Computed properties of TiMoCu4Ag2 (P-4m2)

TiMoCu4Ag2 was derived from TiNbCo4Ag2 (P-4m2; itself made from TiCo3 by substitution) by replacing Nb by Mo, then replacing Co by Cu.

How was it computed?
We optimised the atoms and lattice with plane-wave r2SCAN, keeping the symmetry. For comparison we relaxed it with the hybrid HSE06.

Computing times, on virtual CPUs of a shared AMD EPYC server
Method | k-points | One run
r2SCAN | 10×10×5 | 2.1 min on 2 CPUs
r2SCAN+rVV10 | 10×10×5 | 2.1 min on 1 CPU
HISS | 8×8×4 | 3.5 min on 8 CPUs
HSE06 | 8×8×4 | 2.1 min on 12 CPUs
PBEsol+DMFT (w2dynamics) | 10×10×4 | not given
One run is the wall time to compute the 8-atom cell from scratch, at fixed geometry with those k-points, plus any analysis of its bands, orbitals and charges, which differs between methods. DMFT's k-points and times are for primitive cells, which can have fewer atoms, and one run covers its bands and all the iterations of its loop.

A machine-learned potential finds that this structure, once disturbed, distorts and gains at least 192 meV per atom. r2SCAN tends to overstate a metal's moments. HSE06 tends to make a metal's bands too wide and its moments too large, so a GGA is often nearer to measurement. The density of states is a broadened average over interpolated bands, and can be 20% or more from the value at the Fermi level itself. Bulk TiMoCu4Ag2 was computed with parallel spins. At its relaxed geometry under PBEsol, the lower of two antiparallel starts ends within 15 meV per magnetic atom, so the true order is left open. That test may not hold for r2SCAN, which finds much larger moments.

Where are the atoms?
The crystal is tetragonal (P-4m2). Its primitive cell in extended XYZ format, in Å:
8
Lattice="3.7556 0 0 0 3.7556 0 0 0 8.3118" pbc="T T T"
Ti 0 0 0
Cu 1.878 1.878 0
Cu 0 1.878 2.117
Cu 1.878 1.878 4.156
Cu 1.878 0 6.195
Mo 0 0 4.156
Ag 1.878 0 2.034
Ag 0 1.878 6.278

What is known of its stability?
At 0 K, the machine-learned potential SevenNet-0 finds no imaginary vibration in a supercell of 32 atoms. In r2SCAN it is unstable against its elements.

What does the calculation predict?
Formation energy (eV/atom): r2SCAN gives 0.412, HSE06 gives 0.396
Spin moment per atom (μB): r2SCAN gives 0.63, HSE06 gives 0.77
Volume per atom (Å³): r2SCAN gives 14.65, HSE06 gives 15.31
Density of states at E_F (states/eV per atom): r2SCAN gives 0.68, HSE06 gives 0.39

It has no band gap in r2SCAN. It has none in HISS or HSE06 either. PBEsol in a DFT program disagrees on the density of states at E_F, giving 1.26 states/eV per atom. The machine-learned potential SevenNet-0 disagrees on the formation energy, giving 0.179 eV/atom. Dynamical mean-field theory (PBEsol+DMFT in w2dynamics; U = 9.4 eV and J = 0.98 eV on Cu d; U = 3.2 eV and J = 0.53 eV on Mo d; U = 3.7 eV and J = 0.57 eV on Ti d) describes the paramagnet at 600 K. Such results depend on U and J. The paramagnet is a bad metal, in which d electrons of Mo scatter too strongly to form quasiparticles, so it has no mass enhancement. It has unscreened d moments of up to 2.5 μB.